Crystal record: Li2GeMoN4 (I-4)

This crystal was derived from Na2GeMoN4 (I-4) by replacing Na by Li.

How was it computed?
HSE06: hybrid DFT (our DFT code), gave the structure
r2SCAN: meta-GGA DFT (our DFT code), relaxed for itself
RPA@r2SCAN: random-phase approximation (VASP), at the HSE06 geometry

Computing times, on virtual CPUs of a shared Intel Xeon server
Method | k-points | One run
HSE06 (our DFT code) | 3×3×3 | 43 s on 1 CPU
r2SCAN (our DFT code) | 6×6×6 | 57 s on 1 CPU
r2SCAN+rVV10 (our DFT code) | 6×6×6 | 2.4 min on 2 CPUs
DD-r2SCANH (VASP) | 4×4×4 | not given
RPA@r2SCAN (VASP) | n/a | not given
PBEsol+DMFT (w2dynamics) | 10×10×10 | not given
One run is the wall time to compute the 8-atom cell from scratch, at fixed geometry with those k-points, plus any analysis of its bands, orbitals and charges, which differs between methods. One run of DD-r2SCANH (VASP) leaves out the run for its permittivity. Semilocal runs correct the energies, forces and stresses of HSE06 (our DFT code) for a coarse k-mesh, and a single run's time leaves them out. The RPA's time for a cell covers about twenty starts of its program, on the primitive cell and several k-meshes, which count as one run. DMFT's k-points and times are for primitive cells, which can have fewer atoms, and one run covers its bands and all the iterations of its loop.

The RPA's numerical error is about 5 meV per atom in a crystal with a clear gap and 15 in one without, or at times three times that, so it doesn't resolve smaller differences. The HSE06 k-mesh is coarse, which can put its gap about 0.05 eV off.

Where are the atoms?
The crystal is tetragonal (I-4). Its primitive cell in fractional coordinates:
a, b, c = 5.425, 5.425, 5.425 Å; α, β, γ = 128.81°, 128.81°, 75.31°
N 0.4269 0.8751 0.0487
N 0.1249 0.1736 0.5518
N 0.8264 0.3782 0.9513
N 0.6218 0.5731 0.4482
Li 0 0 0
Li 0.25 0.75 0.5
Ge 0.5 0.5 0
Mo 0.75 0.25 0.5

Li has 4 N at 2.11 to 2.13 Å; Ge has 4 N at 1.85 Å; Mo has 4 N at 1.84 Å.

What does the calculation predict?
Method | Band gap (eV) | Formation energy (eV/atom) | Volume per atom (Å³) | Harmonic-mean electron mass (m_e)
HSE06 | 2.84 | −0.431 | 11.79 | n/a
r2SCAN | 1.97 | −0.560 | 11.83 | 0.615
RPA@r2SCAN | n/a | −0.395 | n/a | n/a

In HSE06 the gap is indirect. In VASP, PBEsol gives a formation energy of −0.542 eV/atom (while in our DFT code it gives −0.501 eV/atom). Dynamical mean-field theory (PBEsol+DMFT in w2dynamics; U = 3.7 eV and J = 0.53 eV on Mo d; a static U of 6 eV on N p) describes the paramagnet at 600 K. Such results depend on U and J, and a gap is typically 0.6 eV off. The paramagnet is an insulator, whose states are 2% Mo d just below the gap and 61% just above. It has a gap of about 2.4 eV and no large unscreened d moment. The cohesive energies that follow leave out zero-point motion and spin-orbit coupling. Auxiliary-field quantum Monte Carlo (AFQMC, in our DFT code with VASP) gives a cohesive energy of 4.61 ± 0.06 eV/atom at the HSE06 geometry, while PBEsol gives 5.04, r2SCAN gives 4.52, Hartree-Fock gives 1.95 and the RPA on Hartree-Fock's orbitals gives 3.94.

What is known of its stability?
At 0 K, HSE06 finds no imaginary vibration at the zone centre.